Relaxed structures: Ce4Mn4SiGe3

Hydrostatic pressure was applied to Ce4Mn4SiGe3. The atoms and the lattice relaxed at each pressure.

Ce4Mn4SiGe3 (I4mm), relaxed in r2SCAN (our DFT code):
{"group": "I4mm", "cell": {"a": 5.955, "c": 12.897}, "sites": [["Ce", "2a", 0, 0, 0.1031], ["Ce", "2a", 0, 0, 0.6031], ["Ce", "4b", 0, 0.5, 0.397], ["Ge", "2a", 0, 0, 0.846], ["Ge", "4b", 0, 0.5, 0.1546], ["Mn", "8c", 0.2475, 0.2475, 0.2513], ["Si", "2a", 0, 0, 0.3393]]}

Ce4Mn4SiGe3 (I4mm), relaxed in SG4 (VASP):
{"group": "I4mm", "cell": {"a": 5.868, "c": 12.802}, "sites": [["Ce", "2a", 0, 0, 0.1], ["Ce", "2a", 0, 0, 0.5994], ["Ce", "4b", 0, 0.5, 0.4003], ["Ge", "2a", 0, 0, 0.8475], ["Ge", "4b", 0, 0.5, 0.1529], ["Mn", "8c", 0.2476, 0.2476, 0.2512], ["Si", "2a", 0, 0, 0.3419]]}

Ce4Mn4SiGe3 (I4mm), relaxed in HISS (our DFT code):
{"group": "I4mm", "cell": {"a": 6.02, "c": 12.496}, "sites": [["Ce", "2a", 0, 0, 0.1041], ["Ce", "2a", 0, 0, 0.603], ["Ce", "4b", 0, 0.5, 0.3964], ["Ge", "2a", 0, 0, 0.8467], ["Ge", "4b", 0, 0.5, 0.1539], ["Mn", "8c", 0.2477, 0.2477, 0.2514], ["Si", "2a", 0, 0, 0.3398]]}

Ce4Mn4SiGe3 (I4mm), at 5 GPa, relaxed in r2SCAN (our DFT code):
{"group": "I4mm", "cell": {"a": 5.877, "c": 12.582}, "sites": [["Ce", "2a", 0, 0, 0.1001], ["Ce", "2a", 0, 0, 0.5992], ["Ce", "4b", 0, 0.5, 0.4002], ["Ge", "2a", 0, 0, 0.8476], ["Ge", "4b", 0, 0.5, 0.1528], ["Mn", "8c", 0.2476, 0.2476, 0.2513], ["Si", "2a", 0, 0, 0.3416]]}

Ce4Mn4SiGe3 (I4mm), at 5 GPa, relaxed in PBEsol (our DFT code):
{"group": "I4mm", "cell": {"a": 5.795, "c": 12.553}, "sites": [["Ce", "2a", 0, 0, 0.0981], ["Ce", "2a", 0, 0, 0.5969], ["Ce", "4b", 0, 0.5, 0.4023], ["Ge", "2a", 0, 0, 0.8491], ["Ge", "4b", 0, 0.5, 0.1512], ["Mn", "8c", 0.2476, 0.2476, 0.2513], ["Si", "2a", 0, 0, 0.3438]]}

Ce4Mn4SiGe3 (I4mm), at 5 GPa, relaxed in HSE06 (our DFT code):
{"group": "I4mm", "cell": {"a": 5.899, "c": 12.369}, "sites": [["Ce", "2a", 0, 0, 0.1016], ["Ce", "2a", 0, 0, 0.6001], ["Ce", "4b", 0, 0.5, 0.3989], ["Ge", "2a", 0, 0, 0.8474], ["Ge", "4b", 0, 0.5, 0.1535], ["Mn", "8c", 0.2481, 0.2481, 0.2515], ["Si", "2a", 0, 0, 0.3398]]}

Ce4Mn4SiGe3 (I4mm), at 10 GPa, relaxed in r2SCAN (our DFT code):
{"group": "I4mm", "cell": {"a": 5.807, "c": 12.374}, "sites": [["Ce", "2a", 0, 0, 0.0981], ["Ce", "2a", 0, 0, 0.5966], ["Ce", "4b", 0, 0.5, 0.4023], ["Ge", "2a", 0, 0, 0.8488], ["Ge", "4b", 0, 0.5, 0.1517], ["Mn", "8c", 0.2477, 0.2477, 0.2514], ["Si", "2a", 0, 0, 0.343]]}

Ce4Mn4SiGe3 (I4mm), at 10 GPa, relaxed in PBEsol (our DFT code):
{"group": "I4mm", "cell": {"a": 5.727, "c": 12.367}, "sites": [["Ce", "2a", 0, 0, 0.0963], ["Ce", "2a", 0, 0, 0.5946], ["Ce", "4b", 0, 0.5, 0.4041], ["Ge", "2a", 0, 0, 0.8503], ["Ge", "4b", 0, 0.5, 0.15], ["Mn", "8c", 0.2478, 0.2478, 0.2513], ["Si", "2a", 0, 0, 0.3452]]}

Ce4Mn4SiGe3 (I4mm), at 10 GPa, relaxed in HSE06 (our DFT code):
{"group": "I4mm", "cell": {"a": 5.829, "c": 12.177}, "sites": [["Ce", "2a", 0, 0, 0.0997], ["Ce", "2a", 0, 0, 0.5975], ["Ce", "4b", 0, 0.5, 0.401], ["Ge", "2a", 0, 0, 0.8482], ["Ge", "4b", 0, 0.5, 0.1528], ["Mn", "8c", 0.2482, 0.2482, 0.2516], ["Si", "2a", 0, 0, 0.3409]]}

Ce4Mn4SiGe3 (I4mm), at 15 GPa, relaxed in r2SCAN (our DFT code):
{"group": "I4mm", "cell": {"a": 5.746, "c": 12.218}, "sites": [["Ce", "2a", 0, 0, 0.0965], ["Ce", "2a", 0, 0, 0.5946], ["Ce", "4b", 0, 0.5, 0.4039], ["Ge", "2a", 0, 0, 0.8496], ["Ge", "4b", 0, 0.5, 0.1508], ["Mn", "8c", 0.2478, 0.2478, 0.2514], ["Si", "2a", 0, 0, 0.3441]]}

Ce4Mn4SiGe3 (I4mm), at 15 GPa, relaxed in PBEsol (our DFT code):
{"group": "I4mm", "cell": {"a": 5.667, "c": 12.224}, "sites": [["Ce", "2a", 0, 0, 0.0949], ["Ce", "2a", 0, 0, 0.5928], ["Ce", "4b", 0, 0.5, 0.4056], ["Ge", "2a", 0, 0, 0.8513], ["Ge", "4b", 0, 0.5, 0.1491], ["Mn", "8c", 0.2479, 0.2479, 0.2513], ["Si", "2a", 0, 0, 0.3463]]}

Ce4Mn4SiGe3 (I4mm), at 15 GPa, relaxed in HSE06 (our DFT code):
{"group": "I4mm", "cell": {"a": 5.767, "c": 12.031}, "sites": [["Ce", "2a", 0, 0, 0.0982], ["Ce", "2a", 0, 0, 0.5956], ["Ce", "4b", 0, 0.5, 0.4026], ["Ge", "2a", 0, 0, 0.8489], ["Ge", "4b", 0, 0.5, 0.1521], ["Mn", "8c", 0.2483, 0.2483, 0.2516], ["Si", "2a", 0, 0, 0.3417]]}

Ce4Mn4SiGe3 (I4mm), at 20 GPa, relaxed in r2SCAN (our DFT code):
{"group": "I4mm", "cell": {"a": 5.689, "c": 12.095}, "sites": [["Ce", "2a", 0, 0, 0.0953], ["Ce", "2a", 0, 0, 0.5929], ["Ce", "4b", 0, 0.5, 0.4053], ["Ge", "2a", 0, 0, 0.8504], ["Ge", "4b", 0, 0.5, 0.1501], ["Mn", "8c", 0.2479, 0.2479, 0.2515], ["Si", "2a", 0, 0, 0.3448]]}

Ce4Mn4SiGe3 (I4mm), at 20 GPa, relaxed in PBEsol (our DFT code):
{"group": "I4mm", "cell": {"a": 5.612, "c": 12.107}, "sites": [["Ce", "2a", 0, 0, 0.0937], ["Ce", "2a", 0, 0, 0.5912], ["Ce", "4b", 0, 0.5, 0.4068], ["Ge", "2a", 0, 0, 0.8521], ["Ge", "4b", 0, 0.5, 0.1483], ["Mn", "8c", 0.248, 0.248, 0.2514], ["Si", "2a", 0, 0, 0.3471]]}

Ce4Mn4SiGe3 (I4mm), at 20 GPa, relaxed in SG4 (VASP):
{"group": "I4mm", "cell": {"a": 5.608, "c": 12.108}, "sites": [["Ce", "2a", 0, 0, 0.0933], ["Ce", "2a", 0, 0, 0.5907], ["Ce", "4b", 0, 0.5, 0.4072], ["Ge", "2a", 0, 0, 0.8522], ["Ge", "4b", 0, 0.5, 0.1482], ["Mn", "8c", 0.248, 0.248, 0.2514], ["Si", "2a", 0, 0, 0.3472]]}

Ce4Mn4SiGe3 (I4mm), at 20 GPa, relaxed in HSE06 (our DFT code):
{"group": "I4mm", "cell": {"a": 5.711, "c": 11.91}, "sites": [["Ce", "2a", 0, 0, 0.097], ["Ce", "2a", 0, 0, 0.5942], ["Ce", "4b", 0, 0.5, 0.4038], ["Ge", "2a", 0, 0, 0.8494], ["Ge", "4b", 0, 0.5, 0.1515], ["Mn", "8c", 0.2483, 0.2483, 0.2516], ["Si", "2a", 0, 0, 0.3425]]}

Ce4Mn4SiGe3 (I4mm), at 20 GPa, relaxed in HISS (our DFT code):
{"group": "I4mm", "cell": {"a": 5.752, "c": 11.843}, "sites": [["Ce", "2a", 0, 0, 0.0966], ["Ce", "2a", 0, 0, 0.5939], ["Ce", "4b", 0, 0.5, 0.4041], ["Ge", "2a", 0, 0, 0.8478], ["Ge", "4b", 0, 0.5, 0.1527], ["Mn", "8c", 0.2479, 0.2479, 0.2516], ["Si", "2a", 0, 0, 0.3416]]}
